Relaxed structures: TiTaC

In TiTaC, every Ti atom was replaced by V, Zr or Nb. Each began in the structure of TiTaC, and the atoms and the lattice relaxed within its symmetry.

TiTaC (P21/m), relaxed in PBEsol (our DFT code):
{"group": "P2_1/m", "cell": {"a": 4.895, "b": 3.043, "c": 5.321, "beta": 91.87}, "sites": [["C", "2e", 0.4988, 0.25, 0.7501], ["Ta", "2e", 0.2443, 0.75, 0.913], ["Ti", "2e", 0.2603, 0.25, 0.4079]]}

TiTaC (P21/m), relaxed in optB88-vdW (VASP):
{"group": "P2_1/m", "cell": {"a": 4.926, "b": 3.072, "c": 5.369, "beta": 91.82}, "sites": [["C", "2e", 0.4993, 0.25, 0.7501], ["Ta", "2e", 0.2422, 0.75, 0.9128], ["Ti", "2e", 0.2586, 0.25, 0.4082]]}

TiTaC (P21/m), relaxed in vdW-DF2 (VASP):
{"group": "P2_1/m", "cell": {"a": 5.002, "b": 3.127, "c": 5.456, "beta": 91.54}, "sites": [["C", "2e", 0.4997, 0.25, 0.7502], ["Ta", "2e", 0.242, 0.75, 0.914], ["Ti", "2e", 0.2587, 0.25, 0.409]]}

TiTaC (P21/m), relaxed in r2SCAN+SOC (our DFT code):
{"group": "P2_1/m", "cell": {"a": 4.919, "b": 3.066, "c": 5.355, "beta": 91.56}, "sites": [["C", "2e", 0.4985, 0.25, 0.7511], ["Ta", "2e", 0.2442, 0.75, 0.9144], ["Ti", "2e", 0.2605, 0.25, 0.409]]}

TiTaC (P21/m), relaxed in HSE06 (our DFT code):
{"group": "P2_1/m", "cell": {"a": 4.913, "b": 3.062, "c": 5.335, "beta": 91.47}, "sites": [["C", "2e", 0.4984, 0.25, 0.75], ["Ta", "2e", 0.2446, 0.75, 0.9155], ["Ti", "2e", 0.2637, 0.25, 0.4089]]}

VTaC (P21/m), relaxed in PBEsol (our DFT code):
{"group": "P2_1/m", "cell": {"a": 4.752, "b": 2.996, "c": 5.159, "beta": 91.03}, "sites": [["C", "2e", 0.4915, 0.75, 0.2605], ["Ta", "2e", 0.2423, 0.75, 0.9079], ["V", "2e", 0.2577, 0.25, 0.4148]]}

VTaC (P21/m), relaxed in optB88-vdW (VASP):
{"group": "P2_1/m", "cell": {"a": 4.789, "b": 3.027, "c": 5.212, "beta": 91.14}, "sites": [["C", "2e", 0.4915, 0.75, 0.2598], ["Ta", "2e", 0.2407, 0.75, 0.9071], ["V", "2e", 0.2561, 0.25, 0.4142]]}

VTaC (P21/m), relaxed in vdW-DF2 (VASP):
{"group": "P2_1/m", "cell": {"a": 4.865, "b": 3.078, "c": 5.298, "beta": 91.15}, "sites": [["C", "2e", 0.4914, 0.75, 0.2595], ["Ta", "2e", 0.2405, 0.75, 0.9072], ["V", "2e", 0.2563, 0.25, 0.4141]]}

VTaC (P21/m), relaxed in r2SCAN+SOC (our DFT code):
{"group": "P2_1/m", "cell": {"a": 4.773, "b": 3.01, "c": 5.186, "beta": 91.06}, "sites": [["C", "2e", 0.4918, 0.75, 0.2601], ["Ta", "2e", 0.2421, 0.75, 0.9078], ["V", "2e", 0.2567, 0.25, 0.4144]]}

VTaC (P21/m), relaxed in HSE06 (our DFT code):
{"group": "P2_1/m", "cell": {"a": 4.764, "b": 2.992, "c": 5.166, "beta": 91.67}, "sites": [["C", "2e", 0.4905, 0.75, 0.2619], ["Ta", "2e", 0.2418, 0.75, 0.9045], ["V", "2e", 0.259, 0.25, 0.4128]]}

ZrTaC (P21/m), relaxed in r2SCAN (our DFT code):
{"group": "P2_1/m", "cell": {"a": 5.142, "b": 3.183, "c": 5.621, "beta": 91.58}, "sites": [["C", "2e", 0.4896, 0.25, 0.7654], ["Ta", "2e", 0.2527, 0.75, 0.9162], ["Zr", "2e", 0.2533, 0.25, 0.4058]]}

ZrTaC (P21/m), relaxed in PBEsol (our DFT code):
{"group": "P2_1/m", "cell": {"a": 5.105, "b": 3.155, "c": 5.573, "beta": 91.59}, "sites": [["C", "2e", 0.4897, 0.25, 0.7637], ["Ta", "2e", 0.2527, 0.75, 0.9166], ["Zr", "2e", 0.2527, 0.25, 0.4059]]}

ZrTaC (P21/m), relaxed in optB88-vdW (VASP):
{"group": "P2_1/m", "cell": {"a": 5.141, "b": 3.188, "c": 5.622, "beta": 91.4}, "sites": [["C", "2e", 0.4896, 0.25, 0.7639], ["Ta", "2e", 0.2502, 0.75, 0.9168], ["Zr", "2e", 0.2516, 0.25, 0.4063]]}

ZrTaC (P21/m), relaxed in vdW-DF2 (VASP):
{"group": "P2_1/m", "cell": {"a": 5.225, "b": 3.247, "c": 5.717, "beta": 91.19}, "sites": [["C", "2e", 0.4895, 0.25, 0.7648], ["Ta", "2e", 0.2498, 0.75, 0.917], ["Zr", "2e", 0.2513, 0.25, 0.407]]}

ZrTaC (P21/m), relaxed in r2SCAN+SOC (our DFT code):
{"group": "P2_1/m", "cell": {"a": 5.141, "b": 3.181, "c": 5.62, "beta": 91.63}, "sites": [["C", "2e", 0.4895, 0.25, 0.7654], ["Ta", "2e", 0.2529, 0.75, 0.916], ["Zr", "2e", 0.2532, 0.25, 0.4056]]}

ZrTaC (P21/m), relaxed in HSE06 (our DFT code):
{"group": "P2_1/m", "cell": {"a": 5.136, "b": 3.173, "c": 5.607, "beta": 91.68}, "sites": [["C", "2e", 0.4896, 0.25, 0.7649], ["Ta", "2e", 0.2534, 0.75, 0.9167], ["Zr", "2e", 0.2557, 0.25, 0.4051]]}

NbTaC (P21/m), relaxed in r2SCAN (our DFT code):
{"group": "P2_1/m", "cell": {"a": 4.961, "b": 3.122, "c": 5.409, "beta": 90.03}, "sites": [["C", "2e", 0.4987, 0.75, 0.2467], ["Nb", "2e", 0.2496, 0.75, 0.5837], ["Ta", "2e", 0.2469, 0.25, 0.0828]]}

NbTaC (P21/m), relaxed in PBEsol (our DFT code):
{"group": "P2_1/m", "cell": {"a": 4.934, "b": 3.104, "c": 5.374, "beta": 90.08}, "sites": [["C", "2e", 0.499, 0.75, 0.2474], ["Nb", "2e", 0.2503, 0.75, 0.5834], ["Ta", "2e", 0.2469, 0.25, 0.0825]]}

NbTaC (P21/m), relaxed in optB88-vdW (VASP):
{"group": "P2_1/m", "cell": {"a": 4.975, "b": 3.138, "c": 5.436, "beta": 90.04}, "sites": [["C", "2e", 0.4982, 0.75, 0.2455], ["Nb", "2e", 0.248, 0.75, 0.5835], ["Ta", "2e", 0.2455, 0.25, 0.0827]]}

NbTaC (P21/m), relaxed in vdW-DF2 (VASP):
{"group": "P2_1/m", "cell": {"a": 5.048, "b": 3.185, "c": 5.516, "beta": 90.03}, "sites": [["C", "2e", 0.4988, 0.75, 0.2467], ["Nb", "2e", 0.2485, 0.75, 0.5835], ["Ta", "2e", 0.245, 0.25, 0.083]]}

NbTaC (P21/m), relaxed in r2SCAN+SOC (our DFT code):
{"group": "P2_1/m", "cell": {"a": 4.961, "b": 3.121, "c": 5.407, "beta": 90.01}, "sites": [["C", "2e", 0.4986, 0.75, 0.2468], ["Nb", "2e", 0.2495, 0.75, 0.5837], ["Ta", "2e", 0.247, 0.25, 0.0828]]}

NbTaC (P21/m), relaxed in HSE06 (our DFT code):
{"group": "P2_1/m", "cell": {"a": 4.948, "b": 3.111, "c": 5.386, "beta": 90.12}, "sites": [["C", "2e", 0.4992, 0.75, 0.2478], ["Nb", "2e", 0.2507, 0.75, 0.5829], ["Ta", "2e", 0.2477, 0.25, 0.0825]]}

VTaC (P21/m), held on the lattice of TiTaC, relaxed in r2SCAN (our DFT code):
{"group": "P2_1/m", "cell": {"a": 4.92, "b": 3.068, "c": 5.358, "beta": 91.55}, "sites": [["C", "2e", 0.4941, 0.75, 0.2578], ["Ta", "2e", 0.2451, 0.75, 0.9083], ["V", "2e", 0.2669, 0.25, 0.4122]]}

VTaC (P21/m), held on the lattice of TiTaC, relaxed in PBEsol (our DFT code):
{"group": "P2_1/m", "cell": {"a": 4.895, "b": 3.043, "c": 5.321, "beta": 91.87}, "sites": [["C", "2e", 0.4941, 0.75, 0.2581], ["Ta", "2e", 0.2453, 0.75, 0.9078], ["V", "2e", 0.2682, 0.25, 0.4119]]}

VTaC (P21/m), held on the lattice of TiTaC, relaxed in optB88-vdW (VASP):
{"group": "P2_1/m", "cell": {"a": 4.926, "b": 3.072, "c": 5.368, "beta": 91.79}, "sites": [["C", "2e", 0.4938, 0.75, 0.2575], ["Ta", "2e", 0.2433, 0.75, 0.9073], ["V", "2e", 0.2657, 0.25, 0.4118]]}

VTaC (P21/m), held on the lattice of TiTaC, relaxed in vdW-DF2 (VASP):
{"group": "P2_1/m", "cell": {"a": 5.002, "b": 3.127, "c": 5.456, "beta": 91.54}, "sites": [["C", "2e", 0.4936, 0.75, 0.2573], ["Ta", "2e", 0.2429, 0.75, 0.9079], ["V", "2e", 0.2656, 0.25, 0.4119]]}

VTaC (P21/m), held on the lattice of TiTaC, relaxed in r2SCAN+SOC (our DFT code):
{"group": "P2_1/m", "cell": {"a": 4.919, "b": 3.066, "c": 5.355, "beta": 91.56}, "sites": [["C", "2e", 0.4941, 0.75, 0.2579], ["Ta", "2e", 0.2452, 0.75, 0.9083], ["V", "2e", 0.2667, 0.25, 0.4122]]}

VTaC (P21/m), held on the lattice of TiTaC, relaxed in HSE06 (our DFT code):
{"group": "P2_1/m", "cell": {"a": 4.913, "b": 3.061, "c": 5.337, "beta": 91.54}, "sites": [["C", "2e", 0.4922, 0.75, 0.26], ["Ta", "2e", 0.2454, 0.75, 0.9062], ["V", "2e", 0.2686, 0.25, 0.4127]]}
